Relaxed structures: Ba2EuTaO6

In Ba2EuTaO6, one O atom in 18 (6-fold site) was replaced by F or S. All runs used one cell of 30 atoms, in which the atoms and the lattice relaxed.

Ba2EuTaO6 (I4/m), spin-polarized, relaxed in PBEsol:
{"group": "I4/m", "cell": {"a": 5.952, "c": 8.554}, "sites": [["Ba", "4d", 0, 0.5, 0.25], ["Eu", "2a", 0, 0, 0], ["O", "4e", 0, 0, 0.2666], ["O", "8h", 0.1886, 0.2769, 0.5], ["Ta", "2b", 0, 0, 0.5]]}

Ba2EuTaO6 (I4/m), spin-polarized, relaxed in r2SCAN:
{"group": "I4/m", "cell": {"a": 5.993, "c": 8.616}, "sites": [["Ba", "4d", 0, 0.5, 0.25], ["Eu", "2a", 0, 0, 0], ["O", "4e", 0, 0, 0.268], ["O", "8h", 0.194, 0.2709, 0.5], ["Ta", "2b", 0, 0, 0.5]]}

F substituting for O (6-fold site) in Ba2EuTaO6 (I4/m), 1 in 18, spin-polarized, relaxed in PBEsol:
30
Lattice="0 5.9677 0 5.9677 0 0 2.9839 2.9839 -12.9637" pbc="T T T"
O 7.072 4.301 -12.93
O 4.301 4.863 -12.93
Ta 5.968 5.968 -12.928
O 7.635 7.072 -12.93
O 4.863 7.635 -12.93
O 5.968 5.968 -10.945
Ba 5.968 2.984 -10.809
Ba 2.984 5.968 -10.809
F 2.984 2.984 -10.704
O 4.605 4.078 -8.718
O 7.858 4.605 -8.718
Eu 5.968 5.968 -8.652
O 4.078 7.33 -8.718
O 7.33 7.858 -8.718
Ta 2.984 2.984 -8.478
O 2.984 2.984 -6.596
Ba 5.968 2.984 -6.424
Ba 2.984 5.968 -6.424
O 5.968 5.968 -6.345
O 1.675 1.085 -4.345
O 4.883 1.675 -4.345
O 1.085 4.292 -4.345
O 4.292 4.883 -4.345
Ta 5.968 5.968 -4.346
Eu 2.984 2.984 -4.235
O 5.968 5.968 -2.345
Ba 5.968 2.984 -2.146
Ba 2.984 5.968 -2.146
O 2.984 2.984 -1.97
Eu 5.968 5.968 -0.112

F substituting for O (6-fold site) in Ba2EuTaO6 (I4/m), 1 in 18, spin-polarized, relaxed in r2SCAN:
30
Lattice="0 6.0246 0 6.0246 0 0 3.0123 3.0123 -13.009" pbc="T T T"
O 7.167 4.381 -12.972
O 4.381 4.883 -12.972
Ta 6.025 6.025 -12.97
O 7.668 7.167 -12.972
O 4.883 7.668 -12.972
O 6.025 6.025 -10.979
Ba 6.025 3.012 -10.841
Ba 3.012 6.025 -10.841
F 3.012 3.012 -10.739
O 4.612 4.141 -8.749
O 7.909 4.612 -8.749
Eu 6.025 6.025 -8.681
O 4.141 7.438 -8.749
O 7.438 7.909 -8.749
Ta 3.012 3.012 -8.509
O 3.012 3.012 -6.63
Ba 6.025 3.012 -6.446
Ba 3.012 6.025 -6.446
O 6.025 6.025 -6.373
O 1.651 1.123 -4.365
O 4.902 1.651 -4.365
O 1.123 4.373 -4.365
O 4.373 4.902 -4.365
Ta 6.025 6.025 -4.362
Eu 3.012 3.012 -4.252
O 6.025 6.025 -2.365
Ba 6.025 3.012 -2.151
Ba 3.012 6.025 -2.151
O 3.012 3.012 -1.966
Eu 6.025 6.025 -0.108

S substituting for O (6-fold site) in Ba2EuTaO6 (I4/m), 1 in 18, spin-polarized, relaxed in PBEsol:
30
Lattice="0 5.9586 0 5.9586 0 0 2.9793 2.9793 -13.2836" pbc="T T T"
O 5.959 5.959 -11.295
Ba 5.959 2.979 -11.19
Ba 2.979 5.959 -11.19
S 2.979 2.979 -11
Eu 5.959 5.959 -8.844
O 4.597 4.127 -8.658
O 7.79 4.597 -8.658
O 4.127 7.32 -8.658
O 7.32 7.79 -8.658
Ta 2.979 2.979 -8.54
O 2.979 2.979 -6.622
Ba 5.959 2.979 -6.593
Ba 2.979 5.959 -6.593
O 5.959 5.959 -6.469
Ta 5.959 5.959 -4.502
O 1.645 1.126 -4.428
O 4.832 1.645 -4.428
O 1.126 4.313 -4.428
O 4.313 4.832 -4.428
Eu 2.979 2.979 -4.343
O 5.959 5.959 -2.47
Ba 5.959 2.979 -2.284
Ba 2.979 5.959 -2.284
O 2.979 2.979 -2.077
Eu 5.959 5.959 -0.292
O 4.073 1.311 -0.104
O 1.311 1.885 -0.104
Ta 2.979 2.979 -0.052
O 4.648 4.073 -0.104
O 1.885 4.648 -0.104

S substituting for O (6-fold site) in Ba2EuTaO6 (I4/m), 1 in 18, spin-polarized, relaxed in r2SCAN:
30
Lattice="0 6.0157 0 6.0157 0 0 3.0078 3.0078 -13.3405" pbc="T T T"
O 6.016 6.016 -11.372
Ba 6.016 3.008 -11.25
Ba 3.008 6.016 -11.25
S 3.008 3.008 -11.023
Eu 6.016 6.016 -8.853
O 4.581 4.218 -8.667
O 7.813 4.581 -8.667
O 4.218 7.45 -8.667
O 7.45 7.813 -8.667
Ta 3.008 3.008 -8.553
O 3.008 3.008 -6.626
Ba 6.016 3.008 -6.606
Ba 3.008 6.016 -6.606
O 6.016 6.016 -6.492
O 1.622 1.163 -4.45
O 4.853 1.622 -4.45
O 1.163 4.394 -4.45
O 4.394 4.853 -4.45
Ta 6.016 6.016 -4.52
Eu 3.008 3.008 -4.361
O 6.016 6.016 -2.492
Ba 6.016 3.008 -2.317
Ba 3.008 6.016 -2.317
O 3.008 3.008 -2.116
Eu 6.016 6.016 -0.295
O 4.146 1.368 -0.125
O 1.368 1.869 -0.125
Ta 3.008 3.008 -0.066
O 4.647 4.146 -0.125
O 1.869 4.647 -0.125
